Relaxed structures: Ga4Se3S

One point defect at a time was put into strained Ga4Se3S: Se vacancy (site 2 of 3); S-on-Se antisite (site 2 of 3); H interstitial. The perfect cell has 32 atoms. Its lattice was held, and the atoms relaxed.

A neutral Se vacancy (site 2 of 3) in Ga4Se3S (P3m1), under +2% of biaxial strain in the (0001) plane, 32-atom cell, relaxed in PBE+D3(BJ) (GPAW):
{"group": "P3m1", "cell": {"a": 7.625, "c": 15.53}, "sites": [["Ga", "1b", "1/3", "2/3", 0.0879], ["Ga", "1b", "1/3", "2/3", 0.9291], ["Ga", "1c", "2/3", "1/3", 0.4144], ["Ga", "1c", "2/3", "1/3", 0.5721], ["Ga", "3d", 0.1531, 0.3063, 0.4151], ["Ga", "3d", 0.1635, 0.327, 0.5754], ["Ga", "3d", 0.3333, 0.1667, 0.0855], ["Ga", "3d", 0.3334, 0.1667, 0.9272], ["S", "1c", "2/3", "1/3", 0.1495], ["S", "3d", 0.1655, 0.3309, 0.1508], ["Se", "1a", 0, 0, 0.656], ["Se", "1c", "2/3", "1/3", 0.852], ["Se", "3d", 0.0031, 0.5015, 0.3434], ["Se", "3d", 0.1673, 0.3347, 0.8528], ["Se", "3d", 0.5003, 0.0007, 0.6482]]}

A neutral S-on-Se antisite (site 2 of 3) in Ga4Se3S (P3m1), under +2% of biaxial strain in the (0001) plane, 32-atom cell, relaxed in PBE+D3(BJ) (GPAW):
{"group": "P3m1", "cell": {"a": 7.625, "c": 15.53}, "sites": [["Ga", "1a", 0, 0, 0.4178], ["Ga", "1a", 0, 0, 0.5755], ["Ga", "1c", "2/3", "1/3", 0.085], ["Ga", "1c", "2/3", "1/3", 0.9267], ["Ga", "3d", 0.0013, 0.5007, 0.5754], ["Ga", "3d", 0.005, 0.5025, 0.4174], ["Ga", "3d", 0.1667, 0.3334, 0.9263], ["Ga", "3d", 0.1668, 0.3336, 0.0845], ["S", "1a", 0, 0, 0.1483], ["S", "1b", "1/3", "2/3", 0.3519], ["S", "3d", 0.0005, 0.5003, 0.1489], ["Se", "1a", 0, 0, 0.8513], ["Se", "1b", "1/3", "2/3", 0.6518], ["Se", "3d", 0.3332, 0.1666, 0.3429], ["Se", "3d", 0.3338, 0.1669, 0.6505], ["Se", "3d", 0.5001, 0.0003, 0.8514]]}

A neutral H interstitial in Ga4Se3S (P3m1), under +2% of biaxial strain in the (0001) plane, 32-atom cell, relaxed in PBE+D3(BJ) (GPAW):
{"group": "P3m1", "cell": {"a": 7.625, "c": 15.53}, "sites": [["Ga", "1a", 0, 0, 0.1159], ["Ga", "1a", 0, 0, 0.8934], ["Ga", "1b", "1/3", "2/3", 0.4156], ["Ga", "1b", "1/3", "2/3", 0.5739], ["Ga", "3d", 0.3314, 0.1657, 0.5735], ["Ga", "3d", 0.3317, 0.1658, 0.416], ["Ga", "3d", 0.5001, 0.0002, 0.9241], ["Ga", "3d", 0.5006, 0.0012, 0.0824], ["H", "1a", 0, 0, 0.004], ["S", "1b", "1/3", "2/3", 0.1453], ["S", "3d", 0.3498, 0.1749, 0.1516], ["Se", "1b", "1/3", "2/3", 0.8492], ["Se", "1c", "2/3", "1/3", 0.3429], ["Se", "1c", "2/3", "1/3", 0.6468], ["Se", "3d", 0.1666, 0.3332, 0.6494], ["Se", "3d", 0.1666, 0.3332, 0.3403], ["Se", "3d", 0.3498, 0.1749, 0.8424]]}
